CaPb2Te3 (C2/m)

CaPb2Te3 was built from CaPb2Te3 (Immm) by rearranging the Ca and Pb atoms into a pattern of space group C2/m.

HSE06: hybrid DFT (VASP), gave the structure
r2SCAN: meta-GGA DFT (VASP), relaxed for itself
PET-MAD-S 1.6: machine-learned potential, relaxed for itself
MN12-SX: hybrid DFT (VASP), at the HSE06 geometry

Computing times, on virtual CPUs of a shared Intel Xeon server
Method | k-points | One run
HSE06 (VASP) | 2×2×2 | 4.2 min on 8 CPUs
r2SCAN (VASP) | 4×4×4 | 4.3 min on 4 CPUs
MN12-SX (VASP) | 2×2×2 | 3.6 min on 12 CPUs
PET-MAD-S 1.6 | n/a | under 1 s on 1 CPU
One run is the wall time to compute the 12-atom cell from scratch, at fixed geometry with those k-points, plus any analysis of its bands, orbitals and charges, which differs between methods. Semilocal runs correct the energies, forces and stresses of HSE06 (VASP) for a coarse k-mesh, and a single run's time leaves them out.

Spin-orbit coupling is left out of the properties listed below, though the crystal holds Pb and Te. MN12-SX is a screened hybrid meta-GGA of the Minnesota family, fitted to molecules and solids. The HSE06 k-mesh is coarse, which can put its gap about 0.05 eV off.

Property | Method and value
Band gap (eV) | HSE06 gives 1.78, r2SCAN gives 1.63, MN12-SX gives 2.06
Formation energy (eV/atom) | HSE06 gives −0.911, r2SCAN gives −0.967, PET-MAD-S 1.6 gives −0.971
Volume per atom (Å³) | HSE06 gives 34.10, r2SCAN gives 34.34, PET-MAD-S 1.6 gives 34.22
Bulk modulus (GPa) | PET-MAD-S 1.6 gives 39
Harmonic-mean electron mass (m_e) | r2SCAN gives 0.190

In HSE06 the gap is direct in this ordered cell; the valence edge is mainly Te p and Pb s; the conduction edge is mainly Pb p and Te s.

At 0 K, PET-MAD-S 1.6 finds no imaginary vibration at the zone centre. In HSE06 another ordering, of space group C2/c, lies 4 meV/atom lower.

data_CaPb2Te3
_symmetry_space_group_name_H-M 'C2/m'
_symmetry_Int_Tables_number 12
_cell_length_a 7.939
_cell_length_b 13.744
_cell_length_c 7.953
_cell_angle_alpha 90
_cell_angle_beta 109.42
_cell_angle_gamma 90
loop_
_atom_site_label
_atom_site_fract_x
_atom_site_fract_y
_atom_site_fract_z
Ca1 0 0.3331 0
Pb1 0 0.1663 0.5
Te1 0.2506 0.1687 0.2457
Te2 0.744 0 0.2442
Pb2 0 0 0
Pb3 0 0.5 0.5

Ca has 6 Te at 3.21 Å.